TiFe2Ga (P4/mmm)

This crystal was built from TiFe2Al (P4/mmm) by replacing Al by Ga.

How was it computed?
PBEsol: plane-wave DFT (VASP), gave the structure
MACE-MPA-0: machine-learned potential, relaxed for itself

Computing times, on virtual CPUs of a shared AMD EPYC server
Method | k-points | One run
PBEsol (VASP) | 10×10×14 | not given
HSE06 (VASP) | 6×6×8 | not given
MACE-MPA-0 | n/a | under 1 s on 1 CPU
PBEsol+DMFT (w2dynamics) | 20×16×16 | 8.1 min on 8 CPUs
One run is the wall time to compute the 4-atom cell from scratch, at fixed geometry with those k-points, plus any analysis of its bands, orbitals and charges, which differs between methods. DMFT's k-points and times are for primitive cells, which can have fewer atoms, and one run covers its bands and all the iterations of its loop.

The anisotropy is the energy with the spins across an axis, as a mean over such directions, less that with them along it. Here that axis is the crystal's main axis of symmetry. It is the spin-orbit part alone, with no dipolar or shape energy, for a perfectly ordered crystal at 0 K, from the magnetic force theorem on a finer k-mesh than the one listed (in the first method, 16×16×22). In tests on 17 metals, PBEsol gave the measured sign for 16, but came within a factor of two for only 10. Bulk TiFe2Ga was computed with parallel spins. At its relaxed geometry under PBEsol, the lower of two antiparallel starts ends within 15 meV per magnetic atom, so the true order is left open.

What does the calculation predict?
Property | Method and value
Formation energy (eV/atom) | PBEsol gives −0.399, MACE-MPA-0 gives −0.303
Spin moment per atom (μB) | PBEsol gives 0.19
Volume per atom (Å³) | PBEsol gives 11.88, MACE-MPA-0 gives 12.52
Magnetocrystalline anisotropy (positive for an easy axis), in meV/atom | PBEsol gives 0.008

It has no band gap in PBEsol, and the states at the Fermi level are mainly Fe d. LDA in the program GPAW has no result, as it didn't converge within the allowed steps. r2SCAN in our DFT code has no result, as it relaxes the crystal to another structure. Dynamical mean-field theory (PBEsol+DMFT in w2dynamics; U = 6.6 eV and J = 0.82 eV on Fe d; U = 3.7 eV and J = 0.57 eV on Ti d) describes the paramagnet at 600 K. Such results depend on U and J. The paramagnet is a Fermi liquid. It has a mass enhancement of 1.6 and no large unscreened d moment.

What is known of its stability?
At 0 K, PBEsol finds no imaginary vibration at the zone centre.

Where are the atoms?
The crystal is tetragonal (P4/mmm). Its primitive cell in extended XYZ format, in Å:
4
Lattice="3.9919 0 0 0 3.9919 0 0 0 2.981" pbc="T T T"
Ga 1.996 1.996 0
Ti 0 0 0
Fe 0 1.996 1.491
Fe 1.996 0 1.491